Ru4Al3Ge (Im-3m)

This crystal was derived from CoSi (Pm-3m) by replacing Co by Ru, then replacing Si by Ge, then replacing 75% of the Ge by Al in an ordered pattern.

We optimised the atoms and lattice with plane-wave PBE, keeping the symmetry. For comparison we relaxed it with the machine-learned potential PET-OMAD-S.

Computing times, on virtual CPUs of a shared Intel Xeon (Granite Rapids) server
Method | k-points | One run
PBE | 8×8×8 | 21 s on 1 CPU
PET-OMAD-S | n/a | under 1 s on 1 CPU
One run is the wall time to compute the 8-atom cell from scratch, at fixed geometry with those k-points, plus any analysis of its bands, orbitals and charges, which differs between methods.

The density of states is a broadened average over interpolated bands, and can be 20% or more from the value at the Fermi level itself.

The crystal is cubic (Im-3m). Its primitive cell in POSCAR format:
Ru4Al3Ge
1.0
0 0 5.2026
4.2479 -2.4525 1.7342
4.2479 2.4525 -1.7342
Al Ge Ru
3 1 4
Direct
0.5 0 0
0.5 0.5 0.5
0 0.5 0
0 0 0.5
0 0 0
0 0.5 0.5
0.5 0 0.5
0.5 0.5 0

Property | PBE | PET-OMAD-S
Formation energy (eV/atom) | −0.574 | −0.592
Volume per atom (Å³) | 13.55 | 13.13
Bulk modulus (GPa) | 212 | 211
Density of states within 0.4 eV of E_F (states/eV per atom) | 0.60 | n/a
Shear modulus (GPa) | 107 | 104
Debye temperature from elasticity (K) | 492 | 484

It has no band gap in PBE, and the states at the Fermi level are mainly Ru d.

At 0 K, PBE finds no imaginary vibration at the zone centre. Its PBE energy of mixing from RuGe and RuAl in the Pm-3m structure is −34 meV/atom.